Relaxed structures: Sr3O2Se

In Sr3O2Se, every Sr atom was replaced by Mg, Ca, Cd or Ba. Each began in the structure of Sr3O2Se, and the atoms and the lattice relaxed within its symmetry.

Sr3O2Se (P-3m1), relaxed in r2SCAN (VASP):
{"group": "P-3m1", "cell": {"a": 3.893, "c": 9.688}, "sites": [["O", "2d", "1/3", "2/3", 0.8525], ["Se", "1b", 0, 0, 0.5], ["Sr", "1a", 0, 0, 0], ["Sr", "2d", "1/3", "2/3", 0.2952]]}

Sr3O2Se (P-3m1), relaxed in WC (Quantum ESPRESSO):
{"group": "P-3m1", "cell": {"a": 3.848, "c": 9.615}, "sites": [["O", "2d", "1/3", "2/3", 0.8524], ["Se", "1b", 0, 0, 0.5], ["Sr", "1a", 0, 0, 0], ["Sr", "2d", "1/3", "2/3", 0.295]]}

Sr3O2Se (P-3m1), relaxed in LAK (VASP):
{"group": "P-3m1", "cell": {"a": 3.924, "c": 9.767}, "sites": [["O", "2d", "1/3", "2/3", 0.8524], ["Se", "1b", 0, 0, 0.5], ["Sr", "1a", 0, 0, 0], ["Sr", "2d", "1/3", "2/3", 0.2955]]}

Mg3O2Se (P-3m1), relaxed in r2SCAN (VASP):
{"group": "P-3m1", "cell": {"a": 3.285, "c": 8.115}, "sites": [["Mg", "1a", 0, 0, 0], ["Mg", "2d", "1/3", "2/3", 0.2892], ["O", "2d", "1/3", "2/3", 0.8564], ["Se", "1b", 0, 0, 0.5]]}

Mg3O2Se (P-3m1), relaxed in WC (Quantum ESPRESSO):
{"group": "P-3m1", "cell": {"a": 3.282, "c": 8.218}, "sites": [["Mg", "1a", 0, 0, 0], ["Mg", "2d", "1/3", "2/3", 0.2866], ["O", "2d", "1/3", "2/3", 0.856], ["Se", "1b", 0, 0, 0.5]]}

Mg3O2Se (P-3m1), relaxed in LAK (VASP):
{"group": "P-3m1", "cell": {"a": 3.299, "c": 8.132}, "sites": [["Mg", "1a", 0, 0, 0], ["Mg", "2d", "1/3", "2/3", 0.2898], ["O", "2d", "1/3", "2/3", 0.8562], ["Se", "1b", 0, 0, 0.5]]}

Ca3O2Se (P-3m1), relaxed in PBEsol (GPAW):
{"group": "P-3m1", "cell": {"a": 3.611, "c": 9.043}, "sites": [["Ca", "1a", 0, 0, 0], ["Ca", "2d", "1/3", "2/3", 0.2929], ["O", "2d", "1/3", "2/3", 0.8535], ["Se", "1b", 0, 0, 0.5]]}

Ca3O2Se (P-3m1), relaxed in WC (Quantum ESPRESSO):
{"group": "P-3m1", "cell": {"a": 3.607, "c": 9.03}, "sites": [["Ca", "1a", 0, 0, 0], ["Ca", "2d", "1/3", "2/3", 0.2928], ["O", "2d", "1/3", "2/3", 0.8535], ["Se", "1b", 0, 0, 0.5]]}

Ca3O2Se (P-3m1), relaxed in LAK (VASP):
{"group": "P-3m1", "cell": {"a": 3.666, "c": 9.123}, "sites": [["Ca", "1a", 0, 0, 0], ["Ca", "2d", "1/3", "2/3", 0.2929], ["O", "2d", "1/3", "2/3", 0.8538], ["Se", "1b", 0, 0, 0.5]]}

Cd3O2Se (P-3m1), relaxed in r2SCAN (VASP):
{"group": "P-3m1", "cell": {"a": 3.567, "c": 8.791}, "sites": [["Cd", "1a", 0, 0, 0], ["Cd", "2d", "1/3", "2/3", 0.2903], ["O", "2d", "1/3", "2/3", 0.8544], ["Se", "1b", 0, 0, 0.5]]}

Cd3O2Se (P-3m1), relaxed in PBEsol (GPAW):
{"group": "P-3m1", "cell": {"a": 3.524, "c": 8.75}, "sites": [["Cd", "1a", 0, 0, 0], ["Cd", "2d", "1/3", "2/3", 0.2894], ["O", "2d", "1/3", "2/3", 0.8543], ["Se", "1b", 0, 0, 0.5]]}

Cd3O2Se (P-3m1), relaxed in WC (Quantum ESPRESSO):
{"group": "P-3m1", "cell": {"a": 3.537, "c": 8.796}, "sites": [["Cd", "1a", 0, 0, 0], ["Cd", "2d", "1/3", "2/3", 0.2894], ["O", "2d", "1/3", "2/3", 0.8542], ["Se", "1b", 0, 0, 0.5]]}

Cd3O2Se (P-3m1), relaxed in LAK (VASP):
{"group": "P-3m1", "cell": {"a": 3.621, "c": 8.937}, "sites": [["Cd", "1a", 0, 0, 0], ["Cd", "2d", "1/3", "2/3", 0.2913], ["O", "2d", "1/3", "2/3", 0.8541], ["Se", "1b", 0, 0, 0.5]]}

Ba3O2Se (P-3m1), relaxed in PBEsol (GPAW):
{"group": "P-3m1", "cell": {"a": 4.113, "c": 10.261}, "sites": [["Ba", "1a", 0, 0, 0], ["Ba", "2d", "1/3", "2/3", 0.2957], ["O", "2d", "1/3", "2/3", 0.8517], ["Se", "1b", 0, 0, 0.5]]}

Ba3O2Se (P-3m1), relaxed in WC (Quantum ESPRESSO):
{"group": "P-3m1", "cell": {"a": 4.109, "c": 10.248}, "sites": [["Ba", "1a", 0, 0, 0], ["Ba", "2d", "1/3", "2/3", 0.2954], ["O", "2d", "1/3", "2/3", 0.8519], ["Se", "1b", 0, 0, 0.5]]}

Ba3O2Se (P-3m1), relaxed in LAK (VASP):
{"group": "P-3m1", "cell": {"a": 4.196, "c": 10.427}, "sites": [["Ba", "1a", 0, 0, 0], ["Ba", "2d", "1/3", "2/3", 0.2957], ["O", "2d", "1/3", "2/3", 0.8519], ["Se", "1b", 0, 0, 0.5]]}

Ba3O2Se (P-3m1), held on the lattice of Sr3O2Se, relaxed in r2SCAN (VASP):
{"group": "P-3m1", "cell": {"a": 3.893, "c": 9.69}, "sites": [["Ba", "1a", 0, 0, 0], ["Ba", "2d", "1/3", "2/3", 0.2905], ["O", "2d", "1/3", "2/3", 0.8541], ["Se", "1b", 0, 0, 0.5]]}

Ba3O2Se (P-3m1), held on the lattice of Sr3O2Se, relaxed in PBEsol (GPAW):
{"group": "P-3m1", "cell": {"a": 3.853, "c": 9.63}, "sites": [["Ba", "1a", 0, 0, 0], ["Ba", "2d", "1/3", "2/3", 0.2914], ["O", "2d", "1/3", "2/3", 0.8533], ["Se", "1b", 0, 0, 0.5]]}

Ba3O2Se (P-3m1), held on the lattice of Sr3O2Se, relaxed in WC (Quantum ESPRESSO):
{"group": "P-3m1", "cell": {"a": 3.848, "c": 9.614}, "sites": [["Ba", "1a", 0, 0, 0], ["Ba", "2d", "1/3", "2/3", 0.2911], ["O", "2d", "1/3", "2/3", 0.8535], ["Se", "1b", 0, 0, 0.5]]}

Ba3O2Se (P-3m1), held on the lattice of Sr3O2Se, relaxed in LAK (VASP):
{"group": "P-3m1", "cell": {"a": 3.924, "c": 9.768}, "sites": [["Ba", "1a", 0, 0, 0], ["Ba", "2d", "1/3", "2/3", 0.2911], ["O", "2d", "1/3", "2/3", 0.8539], ["Se", "1b", 0, 0, 0.5]]}
